Relaxed structures: InGaAl2O6

In InGaAl2O6, one In atom in 4 was replaced by Si, Zn or Pb. All runs used one cell of 40 atoms, in which the atoms and the lattice relaxed.

InGaAl2O6 (R3m), relaxed in vdW-DF3-opt1 (Quantum ESPRESSO):
{"group": "R3m", "cell": {"a": 3.17, "c": 35.858}, "sites": [["Al", "3a", 0, 0, 0.0974], ["Al", "3a", 0, 0, 0.8434], ["Ga", "3a", 0, 0, 0.35], ["In", "3a", 0, 0, 0.5954], ["O", "3a", 0, 0, 0.0176], ["O", "3a", 0, 0, 0.2945], ["O", "3a", 0, 0, 0.4064], ["O", "3a", 0, 0, 0.5108], ["O", "3a", 0, 0, 0.7902], ["O", "3a", 0, 0, 0.8972]]}

Si substituting for In in InGaAl2O6 (R3m), 1 in 4, relaxed in r2SCAN (our DFT code):
{"group": "R3m", "cell": {"a": 6.262, "c": 35.628}, "sites": [["Al", "3a", 0, 0, 0.401], ["Al", "3a", 0, 0, 0.6549], ["Al", "9b", 0.005, 0.5025, 0.6555], ["Al", "9b", 0.1671, 0.3343, 0.7355], ["Ga", "3a", 0, 0, 0.1492], ["Ga", "9b", 0.1675, 0.335, 0.4842], ["In", "9b", 0.0012, 0.5006, 0.9047], ["O", "3a", 0, 0, 0.092], ["O", "3a", 0, 0, 0.2064], ["O", "3a", 0, 0, 0.4929], ["O", "3a", 0, 0, 0.6016], ["O", "3a", 0, 0, 0.7082], ["O", "3a", 0, 0, 0.9919], ["O", "9b", 0.0037, 0.5019, 0.0936], ["O", "9b", 0.0043, 0.5022, 0.9859], ["O", "9b", 0.05, 0.525, 0.6009], ["O", "9b", 0.1672, 0.3344, 0.8157], ["O", "9b", 0.1699, 0.3398, 0.042], ["O", "9b", 0.193, 0.386, 0.5435], ["Si", "3a", 0, 0, 0.9052]]}

Si substituting for In in InGaAl2O6 (R3m), 1 in 4, relaxed in PBEsol (our DFT code):
{"group": "R3m", "cell": {"a": 6.28, "c": 35.604}, "sites": [["Al", "3a", 0, 0, 0.3449], ["Al", "3a", 0, 0, 0.599], ["Al", "9b", 0.001, 0.5005, 0.5977], ["Al", "9b", 0.1691, 0.3382, 0.6777], ["Ga", "3a", 0, 0, 0.851], ["Ga", "9b", 0.0012, 0.5006, 0.8491], ["In", "9b", 0.1672, 0.3344, 0.4287], ["O", "3a", 0, 0, 0.008], ["O", "3a", 0, 0, 0.2916], ["O", "3a", 0, 0, 0.3986], ["O", "3a", 0, 0, 0.5065], ["O", "3a", 0, 0, 0.7936], ["O", "3a", 0, 0, 0.908], ["O", "9b", 0.001, 0.5005, 0.5179], ["O", "9b", 0.0066, 0.5033, 0.2912], ["O", "9b", 0.0525, 0.5263, 0.79], ["O", "9b", 0.1688, 0.3375, 0.3475], ["O", "9b", 0.1689, 0.3377, 0.2397], ["O", "9b", 0.1916, 0.3831, 0.7325], ["Si", "3a", 0, 0, 0.0948]]}

Si substituting for In in InGaAl2O6 (R3m), 1 in 4, relaxed in vdW-DF3-opt1 (Quantum ESPRESSO):
{"group": "R3m", "cell": {"a": 6.291, "c": 35.677}, "sites": [["Al", "3a", 0, 0, 0.345], ["Al", "3a", 0, 0, 0.5988], ["Al", "9b", 0.001, 0.5005, 0.5977], ["Al", "9b", 0.1691, 0.3381, 0.6777], ["Ga", "3a", 0, 0, 0.851], ["Ga", "9b", 0.0013, 0.5007, 0.849], ["In", "9b", 0.1672, 0.3344, 0.4288], ["O", "3a", 0, 0, 0.008], ["O", "3a", 0, 0, 0.2915], ["O", "3a", 0, 0, 0.3986], ["O", "3a", 0, 0, 0.5065], ["O", "3a", 0, 0, 0.7938], ["O", "3a", 0, 0, 0.9079], ["O", "9b", 0.0011, 0.5005, 0.5179], ["O", "9b", 0.0065, 0.5032, 0.2912], ["O", "9b", 0.0527, 0.5263, 0.7901], ["O", "9b", 0.1688, 0.3375, 0.3474], ["O", "9b", 0.1689, 0.3378, 0.2396], ["O", "9b", 0.1916, 0.3832, 0.7325], ["Si", "3a", 0, 0, 0.0949]]}

Si substituting for In in InGaAl2O6 (R3m), 1 in 4, relaxed in r2SCAN+rVV10 (our DFT code):
{"group": "R3m", "cell": {"a": 6.252, "c": 35.508}, "sites": [["Al", "3a", 0, 0, 0.401], ["Al", "3a", 0, 0, 0.6549], ["Al", "9b", 0.005, 0.5025, 0.6555], ["Al", "9b", 0.1671, 0.3342, 0.7356], ["Ga", "3a", 0, 0, 0.1491], ["Ga", "9b", 0.1674, 0.3349, 0.4844], ["In", "9b", 0.0012, 0.5006, 0.9047], ["O", "3a", 0, 0, 0.092], ["O", "3a", 0, 0, 0.2063], ["O", "3a", 0, 0, 0.4932], ["O", "3a", 0, 0, 0.6015], ["O", "3a", 0, 0, 0.7083], ["O", "3a", 0, 0, 0.992], ["O", "9b", 0.0041, 0.502, 0.0937], ["O", "9b", 0.0044, 0.5022, 0.9858], ["O", "9b", 0.0502, 0.5251, 0.6008], ["O", "9b", 0.1672, 0.3343, 0.8157], ["O", "9b", 0.17, 0.34, 0.042], ["O", "9b", 0.1931, 0.3862, 0.5434], ["Si", "3a", 0, 0, 0.9051]]}

Si substituting for In in InGaAl2O6 (R3m), 1 in 4, relaxed in HSE06 (our DFT code):
{"group": "R3m", "cell": {"a": 6.255, "c": 35.638}, "sites": [["Al", "3a", 0, 0, 0.4008], ["Al", "3a", 0, 0, 0.6549], ["Al", "9b", 0.005, 0.5025, 0.6555], ["Al", "9b", 0.1672, 0.3343, 0.7353], ["Ga", "3a", 0, 0, 0.1492], ["Ga", "9b", 0.1674, 0.3348, 0.4839], ["In", "9b", 0.0012, 0.5006, 0.9049], ["O", "3a", 0, 0, 0.092], ["O", "3a", 0, 0, 0.2068], ["O", "3a", 0, 0, 0.4925], ["O", "3a", 0, 0, 0.6015], ["O", "3a", 0, 0, 0.7082], ["O", "3a", 0, 0, 0.9919], ["O", "9b", 0.0033, 0.5017, 0.0934], ["O", "9b", 0.0042, 0.5021, 0.986], ["O", "9b", 0.0494, 0.5247, 0.6009], ["O", "9b", 0.1672, 0.3343, 0.8159], ["O", "9b", 0.1698, 0.3397, 0.042], ["O", "9b", 0.1927, 0.3854, 0.5438], ["Si", "3a", 0, 0, 0.9053]]}

Zn substituting for In in InGaAl2O6 (R3m), 1 in 4, spin-polarized, relaxed in r2SCAN (our DFT code):
{"group": "R3m", "cell": {"a": 6.278, "c": 35.703}, "sites": [["Al", "3a", 0, 0, 0.344], ["Al", "3a", 0, 0, 0.5979], ["Al", "9b", 0.0002, 0.5001, 0.5975], ["Al", "9b", 0.1677, 0.3354, 0.6773], ["Ga", "3a", 0, 0, 0.8499], ["Ga", "9b", 0.0013, 0.5006, 0.8491], ["In", "9b", 0.1669, 0.3338, 0.4285], ["O", "3a", 0, 0, 0.01], ["O", "3a", 0, 0, 0.2908], ["O", "3a", 0, 0, 0.3971], ["O", "3a", 0, 0, 0.5158], ["O", "3a", 0, 0, 0.7944], ["O", "3a", 0, 0, 0.9068], ["O", "9b", 0.0006, 0.5003, 0.5179], ["O", "9b", 0.0018, 0.5009, 0.2906], ["O", "9b", 0.0102, 0.5051, 0.7935], ["O", "9b", 0.167, 0.334, 0.2397], ["O", "9b", 0.1674, 0.3347, 0.3449], ["O", "9b", 0.1725, 0.3449, 0.731], ["Zn", "3a", 0, 0, 0.0954]]}

Zn substituting for In in InGaAl2O6 (R3m), 1 in 4, spin-polarized, relaxed in PBEsol (our DFT code):
{"group": "R3m", "cell": {"a": 6.3, "c": 35.646}, "sites": [["Al", "3a", 0, 0, 0.4023], ["Al", "3a", 0, 0, 0.6561], ["Al", "9b", 0.0019, 0.501, 0.656], ["Al", "9b", 0.1667, 0.3334, 0.736], ["Ga", "3a", 0, 0, 0.1501], ["Ga", "9b", 0.1673, 0.3345, 0.4845], ["In", "9b", 0.0005, 0.5002, 0.9049], ["O", "3a", 0, 0, 0.0931], ["O", "3a", 0, 0, 0.2056], ["O", "3a", 0, 0, 0.4839], ["O", "3a", 0, 0, 0.6029], ["O", "3a", 0, 0, 0.7093], ["O", "3a", 0, 0, 0.99], ["O", "9b", 0.0008, 0.5004, 0.0936], ["O", "9b", 0.0013, 0.5007, 0.9885], ["O", "9b", 0.0115, 0.5057, 0.6023], ["O", "9b", 0.1669, 0.3339, 0.815], ["O", "9b", 0.1676, 0.3351, 0.0428], ["O", "9b", 0.1719, 0.3437, 0.5399], ["Zn", "3a", 0, 0, 0.9046]]}

Zn substituting for In in InGaAl2O6 (R3m), 1 in 4, spin-polarized, relaxed in r2SCAN+rVV10 (our DFT code):
{"group": "R3m", "cell": {"a": 6.267, "c": 35.615}, "sites": [["Al", "3a", 0, 0, 0.4021], ["Al", "3a", 0, 0, 0.656], ["Al", "9b", 0.0021, 0.501, 0.656], ["Al", "9b", 0.1668, 0.3336, 0.7359], ["Ga", "3a", 0, 0, 0.1501], ["Ga", "9b", 0.1673, 0.3346, 0.4843], ["In", "9b", 0.0005, 0.5002, 0.9049], ["O", "3a", 0, 0, 0.0932], ["O", "3a", 0, 0, 0.2056], ["O", "3a", 0, 0, 0.4844], ["O", "3a", 0, 0, 0.6028], ["O", "3a", 0, 0, 0.7092], ["O", "3a", 0, 0, 0.99], ["O", "9b", 0.0008, 0.5004, 0.0937], ["O", "9b", 0.0014, 0.5007, 0.9884], ["O", "9b", 0.012, 0.506, 0.6023], ["O", "9b", 0.167, 0.3339, 0.8155], ["O", "9b", 0.1676, 0.3352, 0.0427], ["O", "9b", 0.1721, 0.3441, 0.5398], ["Zn", "3a", 0, 0, 0.9046]]}

Pb substituting for In in InGaAl2O6 (R3m), 1 in 4, spin-polarized, relaxed in r2SCAN (our DFT code):
{"group": "R3m", "cell": {"a": 6.342, "c": 36.029}, "sites": [["Al", "3a", 0, 0, 0.4029], ["Al", "3a", 0, 0, 0.6571], ["Al", "9b", 0.0006, 0.5003, 0.4023], ["Al", "9b", 0.1674, 0.3347, 0.9906], ["Ga", "3a", 0, 0, 0.1503], ["Ga", "9b", 0.0014, 0.5007, 0.1489], ["In", "9b", 0.1669, 0.3337, 0.2383], ["O", "3a", 0, 0, 0.0939], ["O", "3a", 0, 0, 0.206], ["O", "3a", 0, 0, 0.4786], ["O", "3a", 0, 0, 0.6034], ["O", "3a", 0, 0, 0.7098], ["O", "3a", 0, 0, 0.9888], ["O", "9b", 0.0009, 0.5004, 0.483], ["O", "9b", 0.0017, 0.5008, 0.71], ["O", "9b", 0.0219, 0.5109, 0.204], ["O", "9b", 0.1672, 0.3344, 0.3236], ["O", "9b", 0.1683, 0.3367, 0.4264], ["O", "9b", 0.1744, 0.3488, 0.9375], ["Pb", "3a", 0, 0, 0.9037]]}

Pb substituting for In in InGaAl2O6 (R3m), 1 in 4, spin-polarized, relaxed in PBEsol (our DFT code) (doubtful):
{"group": "R3m", "cell": {"a": 6.358, "c": 36.023}, "sites": [["Al", "3a", 0, 0, 0.3429], ["Al", "3a", 0, 0, 0.5969], ["Al", "9b", 0.0015, 0.5007, 0.3426], ["Al", "9b", 0.167, 0.3339, 0.931], ["Ga", "3a", 0, 0, 0.8498], ["Ga", "9b", 0.1673, 0.3346, 0.1846], ["In", "9b", 0.0004, 0.5002, 0.0952], ["O", "3a", 0, 0, 0.0112], ["O", "3a", 0, 0, 0.2902], ["O", "3a", 0, 0, 0.3967], ["O", "3a", 0, 0, 0.5216], ["O", "3a", 0, 0, 0.7941], ["O", "3a", 0, 0, 0.9062], ["O", "9b", 0.001, 0.5005, 0.0098], ["O", "9b", 0.0035, 0.5018, 0.907], ["O", "9b", 0.0146, 0.5073, 0.396], ["O", "9b", 0.1671, 0.3342, 0.8505], ["O", "9b", 0.1675, 0.335, 0.6232], ["O", "9b", 0.1763, 0.3526, 0.1291], ["Pb", "3a", 0, 0, 0.0961]]}

Pb substituting for In in InGaAl2O6 (R3m), 1 in 4, spin-polarized, relaxed in r2SCAN+rVV10 (our DFT code):
{"group": "R3m", "cell": {"a": 6.329, "c": 35.939}, "sites": [["Al", "3a", 0, 0, 0.097], ["Al", "3a", 0, 0, 0.843], ["Al", "9b", 0.0013, 0.5007, 0.8427], ["Al", "9b", 0.167, 0.334, 0.431], ["Ga", "3a", 0, 0, 0.3496], ["Ga", "9b", 0.1674, 0.3348, 0.6845], ["In", "9b", 0.0004, 0.5002, 0.595], ["O", "3a", 0, 0, 0.0216], ["O", "3a", 0, 0, 0.294], ["O", "3a", 0, 0, 0.406], ["O", "3a", 0, 0, 0.5112], ["O", "3a", 0, 0, 0.7903], ["O", "3a", 0, 0, 0.8966], ["O", "9b", 0.001, 0.5005, 0.5098], ["O", "9b", 0.0037, 0.5018, 0.4069], ["O", "9b", 0.015, 0.5075, 0.8958], ["O", "9b", 0.1671, 0.3342, 0.3503], ["O", "9b", 0.1675, 0.335, 0.1233], ["O", "9b", 0.1779, 0.3559, 0.6293], ["Pb", "3a", 0, 0, 0.5966]]}
